Relaxed structures: Nb2O5

Films of Nb2O5 with (100) faces were cut to different thicknesses. Each has the bulk's composition, and bare surfaces. The in-plane lattice was held at the bulk's, and all atoms relaxed.

The (100) surface of Nb2O5 (C2/m), 6.4 Å film, relaxed in PBEsol (VASP):
7
Lattice="3.9492 0 0 0 3.8184 0 0 0 17.7581" pbc="T T F"
O 0.062 0 6.591
O 2.02 1.909 6.694
Nb 3.818 1.909 7.002
O 3.877 1.909 8.879
Nb 3.935 1.909 10.756
O 1.785 1.909 11.065
O 3.742 0 11.167

The (100) surface of Nb2O5 (C2/m), 12.9 Å film, relaxed in PBEsol (VASP):
14
Lattice="3.9492 0 0 0 3.8184 0 0 0 24.1945" pbc="T T F"
O 0.07 0 6.612
O 2.023 1.909 6.664
Nb 3.817 1.909 6.998
O 3.877 1.909 8.877
Nb 0.138 1.909 10.764
O 1.928 1.909 10.789
O 3.862 0 11.267
O 3.819 1.909 12.928
O 1.803 0 13.406
Nb 3.594 0 13.431
O 3.804 0 15.318
Nb 3.864 0 17.196
O 1.708 0 17.53
O 3.662 1.909 17.583

The (100) surface of Nb2O5 (C2/m), 19.3 Å film, relaxed in PBEsol (VASP):
21
Lattice="3.9492 0 0 0 3.8184 0 0 0 30.6308" pbc="T T F"
O 0.059 0 6.611
O 2.013 1.909 6.668
Nb 3.808 1.909 6.999
O 3.87 1.909 8.877
Nb 0.131 1.909 10.763
O 1.921 1.909 10.791
O 3.855 0 11.263
O 3.811 1.909 12.932
O 1.793 0 13.401
Nb 3.583 0 13.429
O 3.804 0 15.315
Nb 0.076 0 17.202
O 1.866 0 17.23
O 3.798 1.909 17.698
O 3.753 0 19.368
O 1.738 1.909 19.84
Nb 3.528 1.909 19.868
O 3.739 1.909 21.754
Nb 3.801 1.909 23.632
O 3.6 0 24.02
O 1.646 1.909 23.963
